Relaxed structures: SrPtAl3

In SrPtAl3, a fraction x of the Sr atoms was replaced by Ca. Every composition used one cell of 10 atoms with 2 of these sites, and the atoms and the lattice relaxed.

SrPtAl3 (Fmm2), relaxed in r2SCAN (our DFT code):
{"group": "Fmm2", "cell": {"a": 6.174, "b": 6.175, "c": 10.899}, "sites": [["Al", "4a", 0, 0, 0.3991], ["Al", "8b", 0.25, 0.25, 0.2456], ["Pt", "4a", 0, 0, 0.6291], ["Sr", "4a", 0, 0, 0.9994]]}

SrPtAl3 (Fmm2), relaxed in PBEsol (our DFT code):
{"group": "Fmm2", "cell": {"a": 6.136, "b": 6.138, "c": 10.859}, "sites": [["Al", "4a", 0, 0, 0.4], ["Al", "8b", 0.25, 0.25, 0.2456], ["Pt", "4a", 0, 0, 0.6287], ["Sr", "4a", 0, 0, 0.9991]]}

SrPtAl3 (Fmm2), relaxed in OFR2 (VASP):
{"group": "Fmm2", "cell": {"a": 6.14, "b": 6.145, "c": 10.856}, "sites": [["Al", "4a", 0, 0, 0.3993], ["Al", "8b", 0.25, 0.25, 0.2456], ["Pt", "4a", 0, 0, 0.6287], ["Sr", "4a", 0, 0, 0.9996]]}

SrPtAl3 (Fmm2), relaxed in r2SCAN+SOC (our DFT code):
{"group": "Fmm2", "cell": {"a": 6.175, "b": 6.176, "c": 10.873}, "sites": [["Al", "4a", 0, 0, 0.6004], ["Al", "8b", 0.25, 0.25, 0.2547], ["Pt", "4a", 0, 0, 0.3707], ["Sr", "4a", 0, 0, 0.0007]]}

SrPtAl3 (Fmm2), relaxed in HSE06 (our DFT code):
{"group": "Fmm2", "cell": {"a": 6.182, "b": 6.185, "c": 10.879}, "sites": [["Al", "4a", 0, 0, 0.3998], ["Al", "8b", 0.25, 0.25, 0.2453], ["Pt", "4a", 0, 0, 0.6298], ["Sr", "4a", 0, 0, 0.9986]]}

SrPtAl3 (started in Fmm2), relaxed in BLYP (SIESTA):
{"group": "I4mm", "cell": {"a": 4.476, "c": 11.117}, "sites": [["Al", "2a", 0, 0, 0.3985], ["Al", "4b", 0, 0.5, 0.2458], ["Pt", "2a", 0, 0, 0.6293], ["Sr", "2a", 0, 0, 0.9995]]}

SrCaPt2Al6 (Amm2), relaxed in PBEsol (our DFT code):
{"group": "Amm2", "cell": {"a": 6.051, "b": 6.047, "c": 10.897}, "sites": [["Al", "2a", 0, 0, 0.5979], ["Al", "2b", 0.5, 0, 0.1012], ["Al", "8f", 0.2476, 0.2467, 0.7542], ["Ca", "2a", 0, 0, 0.9994], ["Pt", "2a", 0, 0, 0.3723], ["Pt", "2b", 0.5, 0, 0.8749], ["Sr", "2b", 0.5, 0, 0.4997]]}

SrCaPt2Al6 (Amm2), relaxed in OFR2 (VASP):
{"group": "Amm2", "cell": {"a": 6.051, "b": 6.052, "c": 10.886}, "sites": [["Al", "2a", 0, 0, 0.4015], ["Al", "2b", 0.5, 0, 0.8981], ["Al", "8f", 0.2473, 0.2464, 0.2459], ["Ca", "2a", 0, 0, 0.0011], ["Pt", "2a", 0, 0, 0.6276], ["Pt", "2b", 0.5, 0, 0.125], ["Sr", "2b", 0.5, 0, 0.501]]}

SrCaPt2Al6 (Amm2), relaxed in r2SCAN+SOC (our DFT code):
{"group": "Amm2", "cell": {"a": 6.087, "b": 6.081, "c": 10.899}, "sites": [["Al", "2a", 0, 0, 0.4021], ["Al", "2b", 0.5, 0, 0.8984], ["Al", "8f", 0.2469, 0.2461, 0.2455], ["Ca", "2a", 0, 0, 0.0002], ["Pt", "2a", 0, 0, 0.6284], ["Pt", "2b", 0.5, 0, 0.1257], ["Sr", "2b", 0.5, 0, 0.501]]}

SrCaPt2Al6 (Amm2), relaxed in HSE06 (our DFT code):
{"group": "Amm2", "cell": {"a": 6.096, "b": 6.094, "c": 10.906}, "sites": [["Al", "2a", 0, 0, 0.4024], ["Al", "2b", 0.5, 0, 0.8982], ["Al", "8f", 0.2476, 0.2457, 0.2455], ["Ca", "2a", 0, 0, 0.9999], ["Pt", "2a", 0, 0, 0.6294], ["Pt", "2b", 0.5, 0, 0.1256], ["Sr", "2b", 0.5, 0, 0.5001]]}

SrCaPt2Al6 (Amm2), relaxed in BLYP (SIESTA):
{"group": "Amm2", "cell": {"a": 6.236, "b": 6.23, "c": 11.127}, "sites": [["Al", "2a", 0, 0, 0.5995], ["Al", "2b", 0.5, 0, 0.1029], ["Al", "8f", 0.2469, 0.2464, 0.754], ["Ca", "2a", 0, 0, 0.9985], ["Pt", "2a", 0, 0, 0.3719], ["Pt", "2b", 0.5, 0, 0.8744], ["Sr", "2b", 0.5, 0, 0.4992]]}

CaPtAl3 (Fmm2), relaxed in r2SCAN (our DFT code):
{"group": "Fmm2", "cell": {"a": 5.976, "b": 5.982, "c": 10.98}, "sites": [["Al", "4a", 0, 0, 0.4005], ["Al", "8b", 0.25, 0.25, 0.246], ["Ca", "4a", 0, 0, 0.0023], ["Pt", "4a", 0, 0, 0.6241]]}

CaPtAl3 (Fmm2), relaxed in PBEsol (our DFT code):
{"group": "Fmm2", "cell": {"a": 5.938, "b": 5.944, "c": 10.993}, "sites": [["Al", "4a", 0, 0, 0.4011], ["Al", "8b", 0.25, 0.25, 0.246], ["Ca", "4a", 0, 0, 0.0025], ["Pt", "4a", 0, 0, 0.6234]]}

CaPtAl3 (Fmm2), relaxed in OFR2 (VASP):
{"group": "Fmm2", "cell": {"a": 5.935, "b": 5.943, "c": 10.98}, "sites": [["Al", "4a", 0, 0, 0.4004], ["Al", "8b", 0.25, 0.25, 0.2461], ["Ca", "4a", 0, 0, 0.0031], ["Pt", "4a", 0, 0, 0.6231]]}

CaPtAl3 (Fmm2), relaxed in r2SCAN+SOC (our DFT code):
{"group": "Fmm2", "cell": {"a": 5.978, "b": 5.981, "c": 10.959}, "sites": [["Al", "4a", 0, 0, 0.4009], ["Al", "8b", 0.25, 0.25, 0.2457], ["Ca", "4a", 0, 0, 0.0023], ["Pt", "4a", 0, 0, 0.6243]]}

CaPtAl3 (Fmm2), relaxed in HSE06 (our DFT code):
{"group": "Fmm2", "cell": {"a": 5.986, "b": 5.991, "c": 10.991}, "sites": [["Al", "4a", 0, 0, 0.4009], ["Al", "8b", 0.25, 0.25, 0.2458], ["Ca", "4a", 0, 0, 0.0017], ["Pt", "4a", 0, 0, 0.6246]]}

CaPtAl3 (Fmm2), relaxed in BLYP (SIESTA):
{"group": "Fmm2", "cell": {"a": 6.116, "b": 6.122, "c": 11.186}, "sites": [["Al", "4a", 0, 0, 0.3993], ["Al", "8b", 0.25, 0.25, 0.2463], ["Ca", "4a", 0, 0, 0.0034], ["Pt", "4a", 0, 0, 0.6237]]}
